Relaxed structures: TiSn3S8

In TiSn3S8, a fraction x of the Sn atoms was replaced by Zr. Every composition used one cell of 12 atoms with 3 of these sites, and the atoms and the lattice relaxed.

TiSn3S8 (R-3m), relaxed in PBEsol (ABINIT):
{"group": "R-3m", "cell": {"a": 7.331, "c": 17.236}, "sites": [["S", "6c", 0, 0, 0.2489], ["S", "18h", 0.0127, 0.5063, 0.2456], ["Sn", "9e", 0, 0.5, 0], ["Ti", "3b", 0, 0, 0.5]]}

TiZr3S8 (R-3m), relaxed in PBEsol (ABINIT):
{"group": "R-3m", "cell": {"a": 7.262, "c": 17.119}, "sites": [["S", "6c", 0, 0, 0.2487], ["S", "18h", 0.0127, 0.5063, 0.2464], ["Ti", "3b", 0, 0, 0.5], ["Zr", "9e", 0, 0.5, 0]]}
